Relaxed structures: Au3Cu2

Films of Au3Cu2 with (001) faces were cut to different thicknesses. Each has the bulk's composition, and bare surfaces. Indices refer to the conventional cell of the ordered crystal (Immm). On the tetragonal axes of the simpler crystal in which Cu and Au aren't told apart, (001) is of the type {100}. The in-plane lattice was held at the bulk's, and all atoms relaxed.

Au3Cu2 (Immm), relaxed in r2SCAN:
{"group": "Immm", "cell": {"a": 2.887, "b": 3.428, "c": 15.326}, "sites": [["Au", "2a", 0, 0, 0], ["Au", "4i", 0, 0, 0.1904], ["Cu", "4i", 0, 0, 0.4041]]}

The (001) surface of Au3Cu2 (Immm), 7.5 Å film, relaxed in r2SCAN:
5
Lattice="3.4326 0 0 0 2.886 0 0 0 18.738" pbc="T T F"
Au 1.716 1.443 6.46
Cu 0 0 7.874
Au 1.716 1.443 9.369
Cu 0 0 10.864
Au 1.716 1.443 12.278

The (001) surface of Au3Cu2 (Immm), 7.5 Å film, relaxed in PBEsol:
5
Lattice="3.4605 0 0 0 2.8506 0 0 0 18.738" pbc="T T F"
Au 1.73 1.425 6.507
Cu 0 0 7.898
Au 1.73 1.425 9.369
Cu 0 0 10.84
Au 1.73 1.425 12.231

The (001) surface of Au3Cu2 (Immm), 15.0 Å film, relaxed in r2SCAN:
10
Lattice="3.4326 0 0 0 2.886 0 0 0 26.2439" pbc="T T F"
Au 1.716 1.443 6.356
Cu 0 0 7.761
Au 1.716 1.443 9.287
Cu 0 0 10.736
Au 1.716 1.443 12.214
Au 0 0 14.03
Cu 1.716 1.443 15.508
Au 0 0 16.957
Cu 1.716 1.443 18.483
Au 0 0 19.888

The (001) surface of Au3Cu2 (Immm), 15.0 Å film, relaxed in PBEsol:
10
Lattice="3.4605 0 0 0 2.8506 0 0 0 26.2439" pbc="T T F"
Au 1.73 1.425 6.507
Cu 0 0 7.886
Au 1.73 1.425 9.378
Cu 0 0 10.804
Au 1.73 1.425 12.249
Au 0 0 13.995
Cu 1.73 1.425 15.44
Au 0 0 16.865
Cu 1.73 1.425 18.357
Au 0 0 19.737

The (001) surface of Au3Cu2 (Immm), 22.5 Å film, relaxed in r2SCAN:
15
Lattice="3.4326 0 0 0 2.886 0 0 0 33.7498" pbc="T T F"
Au 1.716 1.443 6.291
Cu 0 0 7.697
Au 1.716 1.443 9.222
Cu 0 0 10.672
Au 1.716 1.443 12.146
Au 0 0 13.963
Cu 1.716 1.443 15.411
Au 0 0 16.875
Cu 1.716 1.443 18.339
Au 0 0 19.786
Au 1.716 1.443 21.604
Cu 0 0 23.078
Au 1.716 1.443 24.528
Cu 0 0 26.052
Au 1.716 1.443 27.458

The (001) surface of Au3Cu2 (Immm), 22.5 Å film, relaxed in PBEsol:
15
Lattice="3.4605 0 0 0 2.8506 0 0 0 33.7498" pbc="T T F"
Au 1.73 1.425 6.494
Cu 0 0 7.877
Au 1.73 1.425 9.371
Cu 0 0 10.801
Au 1.73 1.425 12.249
Au 0 0 14.007
Cu 1.73 1.425 15.433
Au 0 0 16.875
Cu 1.73 1.425 18.317
Au 0 0 19.743
Au 1.73 1.425 21.501
Cu 0 0 22.949
Au 1.73 1.425 24.379
Cu 0 0 25.873
Au 1.73 1.425 27.256
